Computed properties of NiPd3In4 (Im-3m)

NiPd3In4 was modelled from PdIn (Pm-3m) by replacing 25% of the Pd by Ni in an ordered pattern.

How was it computed?
The geometry is from r2SCAN (VASP, 450 eV cutoff) under symmetry constraints. Values from the machine-learned potential PET-OMAD-S follow a separate relaxation.

Computing times, on virtual CPUs of a shared Intel Xeon server
Method | k-points | One run
r2SCAN (VASP) | 8×8×8 | 3.9 min on 2 CPUs
SCAN (VASP) | 8×8×8 | 5.2 min on 2 CPUs
HSE06 (VASP) | 6×6×6 | 8.8 min on 16 CPUs
PET-OMAD-S | n/a | under 1 s on 1 CPU
One run is the wall time to compute the 8-atom cell from scratch, at fixed geometry with those k-points, plus any analysis of its bands, orbitals and charges, which differs between methods. HSE06 (VASP) takes its exact exchange from every second k-point along each axis.

r2SCAN: This metal's shear constants change too much with the k-mesh or smearing to give. The properties listed below are for a state with no moment on Ni. The thermal expansion is from quasi-harmonic theory to first order, for the perfect crystal. Against 74 measured crystals, r2SCAN's mean coefficient was typically 10% off, and one time in ten 30% or more. PBEsol's was no worse, at 9% and 21%. The phonons were computed in supercells, with k-meshes of their own and a smearing of 0.3 eV. The learned potential's expansion is only a rough guide: typically 10% off PBEsol's, and at times a third or more. A metal's electrons add a small part, which the learned potential leaves out. The heat capacity is that of harmonic phonons and any free electrons at the static lattice, with the work of expansion. Against 65 measured crystals, the heat capacity in r2SCAN or PBEsol was typically 1.5% off, and one time in ten 5% or more.

Where are the atoms?
The crystal is cubic (Im-3m). Its primitive cell in fractional coordinates:
a, b, c = 5.611, 5.611, 5.611 Å; α, β, γ = 109.47°, 109.47°, 109.47°
Ni 0 0 0
Pd 0 0.5 0.5
Pd 0.5 0 0.5
Pd 0.5 0.5 0
In 0.5 0 0
In 0.5 0.5 0.5
In 0 0 0.5
In 0 0.5 0

What is known of its stability?
At 0 K, r2SCAN finds no imaginary vibration at the zone centre. Its r2SCAN energy of mixing from PdIn and NiIn in the Pm-3m structure is +21 meV/atom.

What does the calculation predict?
Property | r2SCAN | PET-OMAD-S
Formation energy (eV/atom) | −0.432 | n/a
Volume per atom (Å³) | 17.00 | 16.66
Mean linear thermal expansion coefficient at 300 K (10⁻⁶/K) | 19.7 | 18.2
Heat capacity at constant pressure at 300 K (J/(K·mol of atoms)) | 26.0 | 25.4

It has no band gap in r2SCAN, and the states at the Fermi level are mainly Pd d and Ni d. It has none in HSE06 either.